Relaxed structures: Ge2Ga2Te5

Hydrostatic pressure was applied to Ge2Ga2Te5. The atoms and the lattice relaxed at each pressure.

Ge2Ga2Te5 (P-3m1), at 1 GPa, relaxed in rVV10:
{"group": "P-3m1", "cell": {"a": 4.173, "c": 16.6}, "sites": [["Ga", "2c", 0, 0, 0.3309], ["Ge", "2d", "1/3", "2/3", 0.8908], ["Te", "1a", 0, 0, 0], ["Te", "2d", "1/3", "2/3", 0.2099], ["Te", "2d", "1/3", "2/3", 0.586]]}

Ge2Ga2Te5 (P-3m1), at 2 GPa, relaxed in rVV10:
{"group": "P-3m1", "cell": {"a": 4.154, "c": 16.371}, "sites": [["Ga", "2c", 0, 0, 0.3319], ["Ge", "2d", "1/3", "2/3", 0.8903], ["Te", "1a", 0, 0, 0], ["Te", "2d", "1/3", "2/3", 0.2117], ["Te", "2d", "1/3", "2/3", 0.5834]]}

Ge2Ga2Te5 (P-3m1), at 3 GPa, relaxed in rVV10:
{"group": "P-3m1", "cell": {"a": 4.136, "c": 16.176}, "sites": [["Ga", "2c", 0, 0, 0.3325], ["Ge", "2d", "1/3", "2/3", 0.8901], ["Te", "1a", 0, 0, 0], ["Te", "2d", "1/3", "2/3", 0.2131], ["Te", "2d", "1/3", "2/3", 0.5814]]}
